Relaxed structures: Al2TaNbO8

In Al2TaNbO8, every Nb atom was replaced by P, V, Sb or Bi. Each began in the structure of Al2TaNbO8, and the atoms and the lattice relaxed within its symmetry.

Al2TaPO8 (P2), relaxed in PBEsol (VASP):
{"group": "P2", "cell": {"a": 4.369, "b": 5.261, "c": 4.719, "beta": 90.29}, "sites": [["Al", "1a", 0, 0.8539, 0], ["Al", "1b", 0, 0.1716, 0.5], ["O", "2e", 0.2031, 0.8906, 0.3305], ["O", "2e", 0.2613, 0.1257, 0.8418], ["O", "2e", 0.2743, 0.5926, 0.8452], ["O", "2e", 0.2829, 0.3733, 0.3005], ["P", "1c", 0.5, 0.3303, 0], ["Ta", "1d", 0.5, 0.6797, 0.5]]}

Al2TaPO8 (P2), relaxed in PBE (CP2K):
{"group": "P2", "cell": {"a": 4.393, "b": 5.316, "c": 4.751, "beta": 90.69}, "sites": [["Al", "1a", 0, 0.8543, 0], ["Al", "1b", 0, 0.1695, 0.5], ["O", "2e", 0.2058, 0.8887, 0.3317], ["O", "2e", 0.2599, 0.1265, 0.8417], ["O", "2e", 0.2749, 0.5948, 0.8413], ["O", "2e", 0.2833, 0.3744, 0.3007], ["P", "1c", 0.5, 0.3306, 0], ["Ta", "1d", 0.5, 0.677, 0.5]]}

Al2TaVO8 (P2), relaxed in PBEsol (VASP):
{"group": "P2", "cell": {"a": 4.437, "b": 5.425, "c": 4.802, "beta": 90.24}, "sites": [["Al", "1a", 0, 0.1608, 0], ["Al", "1b", 0, 0.8438, 0.5], ["O", "2e", 0.2166, 0.1095, 0.6723], ["O", "2e", 0.2395, 0.8759, 0.1635], ["O", "2e", 0.2653, 0.3843, 0.1613], ["O", "2e", 0.2715, 0.6245, 0.6764], ["Ta", "1d", 0.5, 0.3271, 0.5], ["V", "1c", 0.5, 0.6797, 0]]}

Al2TaVO8 (P2), relaxed in PBE (CP2K):
{"group": "P2", "cell": {"a": 4.465, "b": 5.477, "c": 4.833, "beta": 90.1}, "sites": [["Al", "1a", 0, 0.1628, 0], ["Al", "1b", 0, 0.8451, 0.5], ["O", "2e", 0.219, 0.1107, 0.6714], ["O", "2e", 0.2384, 0.8757, 0.1634], ["O", "2e", 0.2666, 0.382, 0.1653], ["O", "2e", 0.2725, 0.6232, 0.6765], ["Ta", "1d", 0.5, 0.3278, 0.5], ["V", "1c", 0.5, 0.6811, 0]]}

Al2TaSbO8 (P2), relaxed in PBEsol (VASP):
{"group": "P2", "cell": {"a": 4.535, "b": 5.435, "c": 4.891, "beta": 91.66}, "sites": [["Al", "1a", 0, 0.1519, 0], ["Al", "1b", 0, 0.8399, 0.5], ["O", "2e", 0.2163, 0.1097, 0.6802], ["O", "2e", 0.2297, 0.9017, 0.1824], ["O", "2e", 0.2647, 0.6147, 0.6603], ["O", "2e", 0.2666, 0.3883, 0.1658], ["Sb", "1c", 0.5, 0.6767, 0], ["Ta", "1d", 0.5, 0.3029, 0.5]]}

Al2TaSbO8 (P2), relaxed in PBE (CP2K):
{"group": "P2", "cell": {"a": 4.566, "b": 5.528, "c": 4.948, "beta": 91.31}, "sites": [["Al", "1a", 0, 0.1508, 0], ["Al", "1b", 0, 0.8424, 0.5], ["O", "2e", 0.221, 0.1118, 0.678], ["O", "2e", 0.224, 0.9027, 0.1828], ["O", "2e", 0.2633, 0.6145, 0.6573], ["O", "2e", 0.2662, 0.3831, 0.1706], ["Sb", "1c", 0.5, 0.6769, 0], ["Ta", "1d", 0.5, 0.3056, 0.5]]}

Al2TaBiO8 (P2), relaxed in PBEsol (VASP):
{"group": "P2", "cell": {"a": 4.614, "b": 5.497, "c": 4.945, "beta": 92.89}, "sites": [["Al", "1a", 0, 0.1577, 0], ["Al", "1b", 0, 0.8416, 0.5], ["Bi", "1c", 0.5, 0.6887, 0], ["O", "2e", 0.2164, 0.9131, 0.1949], ["O", "2e", 0.2244, 0.1064, 0.6873], ["O", "2e", 0.2594, 0.6075, 0.6459], ["O", "2e", 0.2626, 0.382, 0.1721], ["Ta", "1d", 0.5, 0.2941, 0.5]]}

Al2TaBiO8 (P2), relaxed in PBE (CP2K):
{"group": "P2", "cell": {"a": 4.64, "b": 5.612, "c": 5.007, "beta": 92.3}, "sites": [["Al", "1a", 0, 0.1556, 0], ["Al", "1b", 0, 0.8445, 0.5], ["Bi", "1c", 0.5, 0.6865, 0], ["O", "2e", 0.2095, 0.9133, 0.1934], ["O", "2e", 0.2291, 0.1098, 0.6834], ["O", "2e", 0.2572, 0.6086, 0.6421], ["O", "2e", 0.2625, 0.3756, 0.1764], ["Ta", "1d", 0.5, 0.2987, 0.5]]}

Al2TaVO8 (P2), held on the lattice of Al2TaNbO8, relaxed in r2SCAN (VASP):
{"group": "P2", "cell": {"a": 4.532, "b": 5.453, "c": 4.877, "beta": 91.63}, "sites": [["Al", "1a", 0, 0.1625, 0], ["Al", "1b", 0, 0.8449, 0.5], ["O", "2e", 0.2152, 0.1117, 0.6718], ["O", "2e", 0.2394, 0.8747, 0.1614], ["O", "2e", 0.2683, 0.3812, 0.1613], ["O", "2e", 0.2751, 0.625, 0.6746], ["Ta", "1d", 0.5, 0.3231, 0.5], ["V", "1c", 0.5, 0.6842, 0]]}

Al2TaVO8 (P2), held on the lattice of Al2TaNbO8, relaxed in PBEsol (VASP):
{"group": "P2", "cell": {"a": 4.534, "b": 5.449, "c": 4.878, "beta": 91.58}, "sites": [["Al", "1a", 0, 0.1625, 0], ["Al", "1b", 0, 0.8445, 0.5], ["O", "2e", 0.2158, 0.1121, 0.6712], ["O", "2e", 0.2395, 0.874, 0.1605], ["O", "2e", 0.2688, 0.3823, 0.1613], ["O", "2e", 0.2759, 0.6244, 0.6747], ["Ta", "1d", 0.5, 0.3244, 0.5], ["V", "1c", 0.5, 0.683, 0]]}

Al2TaVO8 (P2), held on the lattice of Al2TaNbO8, relaxed in PBE (CP2K):
{"group": "P2", "cell": {"a": 4.557, "b": 5.507, "c": 4.916, "beta": 91.27}, "sites": [["Al", "1a", 0, 0.1648, 0], ["Al", "1b", 0, 0.846, 0.5], ["O", "2e", 0.2183, 0.113, 0.6699], ["O", "2e", 0.2386, 0.8736, 0.1602], ["O", "2e", 0.2694, 0.3795, 0.166], ["O", "2e", 0.2767, 0.6234, 0.6755], ["Ta", "1d", 0.5, 0.3258, 0.5], ["V", "1c", 0.5, 0.6845, 0]]}
